Relaxed structures: CdHg4As2I4

One point defect at a time was put into CdHg4As2I4: As vacancy (site 1 of 2); Hg vacancy (site 4 of 4). The perfect cell has 44 atoms. Its lattice was held, and the atoms relaxed.

CdHg4As2I4 (P21), relaxed in PBEsol:
{"group": "P2_1", "cell": {"a": 7.972, "b": 12.916, "c": 8.084, "beta": 116.16}, "sites": [["As", "2a", 0.1418, 0.4261, 0.8761], ["As", "2a", 0.2045, 0.0471, 0.7772], ["Cd", "2a", 0.4962, 0.7797, 0.5013], ["Hg", "2a", 0.0218, 0.0023, 0.4421], ["Hg", "2a", 0.0528, 0.9601, 0.955], ["Hg", "2a", 0.1782, 0.2363, 0.8335], ["Hg", "2a", 0.4537, 0.5028, 0.0884], ["I", "2a", 0.1845, 0.1801, 0.2441], ["I", "2a", 0.1984, 0.757, 0.5868], ["I", "2a", 0.3692, 0.4855, 0.4364], ["I", "2a", 0.3738, 0.7558, 0.1238]]}

A neutral As vacancy (site 1 of 2) in CdHg4As2I4 (P21), 44-atom cell, relaxed in PBEsol:
43
Lattice="4.3508 0 7.2911 0 12.916 0 -11.5934 0 7.1649" pbc="T T T"
Hg -0.371 12.658 0.323
I 0.429 8.922 1.686
As -2.337 0.464 1.752
I -3.064 9.855 3.022
I 1.392 0.028 3.121
Hg -1.737 6.655 3.247
Cd 1.949 10.214 3.628
I -0.46 3.531 4.233
I -5.142 6.157 4.153
Hg -1.301 0.601 4.987
I -4.114 1.961 5.211
As -1.436 7.415 5.664
Hg -9.605 9.458 5.979
Hg -2.148 9.933 6.057
As -9.86 11.978 6.182
I -6.227 9.697 6.254
I 1.295 10.026 6.325
Hg -7.258 6.108 6.831
Hg 0.666 6.533 6.776
Hg -3.25 6.198 6.912
Hg 0.117 0.128 7.314
Hg -3.671 11.744 7.395
Hg -7.818 12.706 7.516
I -1.247 3.418 8.029
I -8.749 3.214 8.19
As -5.252 5.329 8.18
Hg -5.282 2.799 8.306
As 2.435 5.498 8.277
As -5.542 0.292 8.538
Hg 2.21 2.949 8.536
I -3.265 8.749 9.259
I -2.008 12.709 9.93
I -6.954 9.808 10.286
Hg -5.126 6.191 10.564
Cd -1.391 3.487 10.789
Cd -1.412 10.104 10.841
Cd -9.298 3.725 10.851
Hg -5.497 12.723 11.038
I -8.815 6.455 11.357
I -4.044 3.12 11.529
I -7.689 2.571 12.785
As -5.012 6.938 12.982
Hg -7.057 6.007 14.139

A neutral Hg vacancy (site 4 of 4) in CdHg4As2I4 (P21), 44-atom cell, relaxed in PBEsol:
43
Lattice="4.3508 0 7.2911 0 12.916 0 -11.5934 0 7.1649" pbc="T T T"
Hg 0.163 12.588 0.555
Hg -1.882 2.992 1.164
As -2.074 0.491 1.533
I 0.598 9.127 1.573
I -3.071 9.729 2.951
Hg -1.66 6.388 3.269
I 1.43 12.856 3.329
Cd -5.759 3.482 3.564
Cd 2.047 3.712 3.587
Cd -5.749 9.98 3.625
I -5.036 6.176 4.044
Hg -1.963 12.855 4.014
I -0.615 3.328 4.302
I -4.213 2.298 5.559
As -1.414 7.007 5.71
Hg -9.406 9.748 5.857
Hg -1.712 9.49 6.092
As -9.46 12.259 6.173
I 1.638 9.67 6.319
I -6.012 9.607 6.368
As -1.958 11.982 6.402
Hg -7.159 6.407 6.65
Hg 0.807 6.374 6.727
Hg -3.338 5.906 6.912
Hg -4.139 12.511 7.634
Hg 0.072 12.723 7.747
I -9.269 3.396 8.018
I -0.877 3.124 8.173
As -5.451 5.332 8.168
As 2.678 5.506 8.191
Hg -5.995 2.835 8.329
As -6.334 0.338 8.68
I -3.081 8.681 9.118
I -6.689 9.907 10.319
Hg -5.218 6.431 10.44
I -2.138 12.656 10.367
Cd -9.417 10.124 10.809
Hg -5.547 0.384 11.138
I -8.827 6.379 11.289
I -4.126 3.296 11.413
I -7.845 2.392 12.532
As -4.922 7.221 12.828
Hg -6.82 6.207 14.138
